Relaxed structures: Nb3Mo3Al2C4

One point defect at a time was put into Nb3Mo3Al2C4: Nb vacancy (site 1 of 3); Al interstitial. The perfect cell has 48 atoms. Its lattice was held, and the atoms relaxed.

A neutral Nb vacancy (site 1 of 3) in Nb3Mo3Al2C4 (P3m1), 48-atom cell, relaxed in r2SCAN:
{"group": "P3m1", "cell": {"a": 6.152, "c": 18.92}, "sites": [["Al", "1b", "1/3", "2/3", 0.2493], ["Al", "1b", "1/3", "2/3", 0.7499], ["Al", "3d", 0.324, 0.162, 0.2488], ["Al", "3d", 0.3429, 0.1715, 0.7493], ["C", "1a", 0, 0, 0.5771], ["C", "1a", 0, 0, 0.9246], ["C", "1c", "2/3", "1/3", 0.0681], ["C", "1c", "2/3", "1/3", 0.4382], ["C", "3d", 0.1683, 0.3366, 0.435], ["C", "3d", 0.1684, 0.3367, 0.0663], ["C", "3d", 0.5, 0, 0.5722], ["C", "3d", 0.5006, 0.0011, 0.925], ["Mo", "1b", "1/3", "2/3", 0.5096], ["Mo", "1c", "2/3", "1/3", 0.6275], ["Mo", "1c", "2/3", "1/3", 0.8684], ["Mo", "3d", 0.1683, 0.3366, 0.8635], ["Mo", "3d", 0.1695, 0.339, 0.6356], ["Mo", "3d", 0.3112, 0.1556, 0.5015], ["Nb", "1a", 0, 0, 0.3699], ["Nb", "1b", "1/3", "2/3", 0.9909], ["Nb", "3d", 0.0002, 0.5001, 0.3724], ["Nb", "3d", 0.0074, 0.5037, 0.1292], ["Nb", "3d", 0.3305, 0.1653, 0.9993]]}

A neutral Nb vacancy (site 1 of 3) in Nb3Mo3Al2C4 (P3m1), 48-atom cell, relaxed in PBEsol:
{"group": "P3m1", "cell": {"a": 6.116, "c": 18.806}, "sites": [["Al", "1b", "1/3", "2/3", 0.2492], ["Al", "1b", "1/3", "2/3", 0.7499], ["Al", "3d", 0.3233, 0.1617, 0.2486], ["Al", "3d", 0.3397, 0.1698, 0.7493], ["C", "1a", 0, 0, 0.5759], ["C", "1a", 0, 0, 0.925], ["C", "1c", "2/3", "1/3", 0.0681], ["C", "1c", "2/3", "1/3", 0.438], ["C", "3d", 0.1675, 0.3349, 0.0669], ["C", "3d", 0.168, 0.3359, 0.4351], ["C", "3d", 0.5002, 0.0003, 0.572], ["C", "3d", 0.5004, 0.0007, 0.9252], ["Mo", "1b", "1/3", "2/3", 0.5071], ["Mo", "1c", "2/3", "1/3", 0.629], ["Mo", "1c", "2/3", "1/3", 0.8683], ["Mo", "3d", 0.168, 0.336, 0.8641], ["Mo", "3d", 0.169, 0.338, 0.6346], ["Mo", "3d", 0.3174, 0.1587, 0.5018], ["Nb", "1a", 0, 0, 0.3707], ["Nb", "1b", "1/3", "2/3", 0.992], ["Nb", "3d", 0.0001, 0.5, 0.3725], ["Nb", "3d", 0.007, 0.5035, 0.1292], ["Nb", "3d", 0.3312, 0.1656, 0.999]]}

A neutral Al interstitial in Nb3Mo3Al2C4 (P3m1), 48-atom cell, relaxed in r2SCAN:
{"group": "P3", "cell": {"a": 6.152, "c": 18.92}, "sites": [["Al", "1a", 0, 0, 0.2514], ["Al", "1c", "2/3", "1/3", 0.2519], ["Al", "1c", "2/3", "1/3", 0.7488], ["Al", "3d", 0.1052, 0.4356, 0.2549], ["Al", "3d", 0.1712, 0.3431, 0.75], ["C", "1a", 0, 0, 0.0656], ["C", "1a", 0, 0, 0.4332], ["C", "1b", "1/3", "2/3", 0.5718], ["C", "1b", "1/3", "2/3", 0.9252], ["C", "3d", 0.3317, 0.1656, 0.9244], ["C", "3d", 0.334, 0.1677, 0.5774], ["C", "3d", 0.4982, 0.0061, 0.44], ["C", "3d", 0.4985, 0.003, 0.0654], ["Mo", "1a", 0, 0, 0.6392], ["Mo", "1a", 0, 0, 0.8632], ["Mo", "1c", "2/3", "1/3", 0.5015], ["Mo", "3d", 0.0017, 0.5009, 0.8655], ["Mo", "3d", 0.0036, 0.5045, 0.6335], ["Mo", "3d", 0.1439, 0.3036, 0.5083], ["Nb", "1b", "1/3", "2/3", 0.1286], ["Nb", "1b", "1/3", "2/3", 0.3837], ["Nb", "1c", "2/3", "1/3", 0.996], ["Nb", "3d", 0.1657, 0.3321, 0.9956], ["Nb", "3d", 0.3339, 0.1719, 0.1348], ["Nb", "3d", 0.3344, 0.1786, 0.3688]]}

A neutral Al interstitial in Nb3Mo3Al2C4 (P3m1), 48-atom cell, relaxed in PBEsol:
{"group": "P3", "cell": {"a": 6.116, "c": 18.806}, "sites": [["Al", "1a", 0, 0, 0.2517], ["Al", "1c", "2/3", "1/3", 0.2519], ["Al", "1c", "2/3", "1/3", 0.7488], ["Al", "3d", 0.1043, 0.4353, 0.2547], ["Al", "3d", 0.1696, 0.3401, 0.75], ["C", "1a", 0, 0, 0.0659], ["C", "1a", 0, 0, 0.4337], ["C", "1b", "1/3", "2/3", 0.5713], ["C", "1b", "1/3", "2/3", 0.925], ["C", "3d", 0.332, 0.1658, 0.9245], ["C", "3d", 0.333, 0.1669, 0.577], ["C", "3d", 0.4987, 0.0059, 0.4403], ["C", "3d", 0.4987, 0.0033, 0.0655], ["Mo", "1a", 0, 0, 0.6382], ["Mo", "1a", 0, 0, 0.8638], ["Mo", "1c", "2/3", "1/3", 0.504], ["Mo", "3d", 0.0012, 0.5009, 0.8652], ["Mo", "3d", 0.0043, 0.5032, 0.6335], ["Mo", "3d", 0.1498, 0.3087, 0.5071], ["Nb", "1b", "1/3", "2/3", 0.1283], ["Nb", "1b", "1/3", "2/3", 0.3833], ["Nb", "1c", "2/3", "1/3", 0.9957], ["Nb", "3d", 0.166, 0.3324, 0.9958], ["Nb", "3d", 0.3341, 0.1718, 0.1342], ["Nb", "3d", 0.335, 0.1771, 0.3701]]}
